GaAl3PSb2As (Pm)

This crystal was built from GaAl3PSb3 (Amm2; itself made from AlSb by substitution) by replacing 33.3% of the Sb by As in an ordered pattern.

Method
We optimised the atoms and lattice with plane-wave PBE in VASP, keeping the symmetry. We then ran G0W0@PBE (VASP) on the result.

Computing times, on virtual CPUs of a shared server
Method | k-points | One run
PBE (VASP) | 6×4×4 | not given
rSCAN (GPAW) | 6×4×4 | 3.9 min on 4 CPUs
PBE0 (PySCF) | 3×2×2 | not given
G0W0@PBE (VASP) | 3×2×2 | not given
One run is the wall time to compute the 8-atom cell from scratch, at fixed geometry with those k-points, plus any analysis of its bands, orbitals and charges, which differs between methods.

The G0W0@PBE gap is rough, as its k-mesh is coarse. The formation energy's elemental references include orthorhombic P.

Structure
The crystal is monoclinic (Pm). Its primitive cell in JSON:
{"lattice_angstrom": [[4.1856, 0.0, 0.0], [0.0, 4.2079, 5.9238], [0.0, -4.1828, 5.906]], "species": ["Al", "Al", "Al", "P", "Ga", "As", "Sb", "Sb"], "fractional": [[0.0, 0.0195, 0.9993], [0.5, 0.0191, 0.4873], [0.5, 0.4729, 0.01], [0.5, 0.1227, 0.1256], [0.0, 0.4863, 0.5042], [0.0, 0.1248, 0.6248], [0.0, 0.627, 0.1227], [0.5, 0.6277, 0.6261]]}

Properties
Method | Band gap (eV) | Formation energy (eV/atom) | Volume per atom (Å³) | Bulk modulus (GPa)
PBE | 0.28 | −0.286 | 25.97 | 58
G0W0@PBE | 0.91 | n/a | n/a | n/a

The PBE gap is so narrow that the bands may be crossed or inverted. The hybrid PBE0 in the program PySCF disagrees on the band gap, giving 1.60 eV.

Stability
At 0 K, PBE finds no imaginary vibration at the zone centre, though local-orbital PBE+D4 in the program CP2K finds it unstable, with imaginary vibration at the zone centre (down to 95i cm⁻¹). Its PBE energy of mixing from GaAl3PSb3 and GaAl3PAs3 in the Amm2 structure is +21 meV/atom.